Trigonal ReTi2S2Se4 from first principles

This crystal was modelled from TaMo2S2Se4 (P3m1) by replacing Mo by Ti, then replacing Ta by Re.

Method
VASP relaxed the cell in r2SCAN+D3(BJ), with PBE PAW potentials (S, Ti_sv, Se, Re), a 500 eV cutoff, Gaussian smearing of 0.1 eV. A copy was also relaxed with rev-vdW-DF2 (VASP).

Computing times, on virtual CPUs of a shared Intel Xeon server
Method | k-points | One run
r2SCAN+D3(BJ) (VASP) | 11×11×2 | not given
r2SCAN+D3(BJ) (GPAW) | 11×11×2 | 2.1 min on 8 CPUs
rev-vdW-DF2 (VASP) | 11×11×2 | not given
v2-sregTM (VASP) | 11×11×2 | not given
r2SCAN (VASP) | 11×11×2 | not given
One run is the wall time to compute the 9-atom cell from scratch, at fixed geometry with those k-points, plus any analysis of its bands, orbitals and charges, which differs between methods.

A machine-learned potential finds that this structure, once disturbed, distorts and gains at least 20 meV per atom. The formation energy's elemental references include the S8 molecule. The density of states is a broadened average over interpolated bands, and can be 20% or more from the value at the Fermi level itself.

Structure
The crystal is trigonal (P3m1). Its primitive cell in POSCAR format:
ReTi2S2Se4
1.0
3.393 0 0
-1.6965 2.9384 0
0 0 19.211
S Se Ti Re
2 4 2 1
Direct
0.3333 0.6667 0.0719
0.3333 0.6667 0.9249
0 0 0.596
0 0 0.7647
0.3333 0.6667 0.2609
0.3333 0.6667 0.4298
0 0 0.3456
0.3333 0.6667 0.68
0 0 0.9986

Properties
Property | r2SCAN+D3(BJ) | rev-vdW-DF2
Formation energy (eV/atom) | −0.884 | −0.789
Volume per atom (Å³) | 21.28 | 21.16
Density of states at E_F (states/eV per atom) | 0.39 | 0.43

It has no band gap in r2SCAN+D3(BJ), and the states at the Fermi level are mainly Ti d and Re d. The hybrid HSE06+D3(BJ) in the program VASP has no result, as it failed a test of convergence.